Computed properties of Sb6STe8 (Cm)

The starting structure is that of Sb2Te3 (R-3m), with 1/9 of the Te replaced by S in one ordered arrangement.

How was it computed?
Structure relaxed by HSE06+D3 in the program VASP. Relaxed separately: r2SCAN+D3(BJ) (our DFT code) and the machine-learned potential PET-OMAD-S+D3(BJ).

Computing times, on virtual CPUs of a shared Intel Xeon server
Method | k-points | One run
HSE06+D3 (VASP) | 2×2×2 | not given
r2SCAN+D3(BJ) (our DFT code) | 4×4×3 | 3 min on 2 CPUs
MS0 (VASP) | 4×4×3 | not given
r2SCAN+rVV10 (VASP) | 4×4×3 | not given
PET-OMAD-S+D3(BJ) | n/a | under 1 s on 1 CPU
One run is the wall time to compute the 15-atom cell from scratch, at fixed geometry with those k-points, plus any analysis of its bands, orbitals and charges, which differs between methods. Semilocal runs correct the energies, forces and stresses of HSE06+D3 (VASP) for a coarse k-mesh, and a single run's time leaves them out.

Spin-orbit coupling is left out of the properties listed below, though the crystal holds Sb and Te. The formation energy's elemental references include the S8 molecule. HSE06+D3 (VASP): In tests on layered crystals, this functional mostly had a layer's own lattice within 1%, but put the layers 2 to 3% too far apart. The HSE06+D3 k-mesh is coarse, which can put its gap about 0.05 eV off.

Where are the atoms?
The crystal is monoclinic (Cm). Its primitive cell in fractional coordinates:
a, b, c = 7.303, 7.303, 10.507 Å; α, β, γ = 96.57°, 96.57°, 120.06°
S 0.5638 0.5638 0.679
Sb 0.2777 0.6035 0.8035
Sb 0.0658 0.3969 0.1919
Sb 0.9166 0.9166 0.8005
Sb 0.7277 0.7277 0.1926
Sb 0.6035 0.2777 0.8035
Sb 0.3969 0.0658 0.1919
Te 0.4545 0.7826 0.3588
Te 0.8782 0.2128 0.637
Te 0.6648 0.005 0.9937
Te 0.1211 0.1211 0.359
Te 0.329 0.329 0.9992
Te 0.7826 0.4545 0.3588
Te 0.2128 0.8782 0.637
Te 0.005 0.6648 0.9937

What does the calculation predict?
Method | Band gap (eV) | Formation energy (eV/atom) | Volume per atom (Å³) | Bulk modulus (GPa)
HSE06+D3 | 0.63 | n/a | 31.48 | n/a
r2SCAN+D3(BJ) | 0.49 | −0.138 | 31.95 | n/a
PET-OMAD-S+D3(BJ) | n/a | −0.135 | 28.89 | 47

In HSE06+D3 the gap is direct. rVV10 in our DFT code disagrees on the band gap, giving 0.18 eV.

What is known of its stability?
At 0 K, rVV10 in our DFT code finds no imaginary vibration at the zone centre.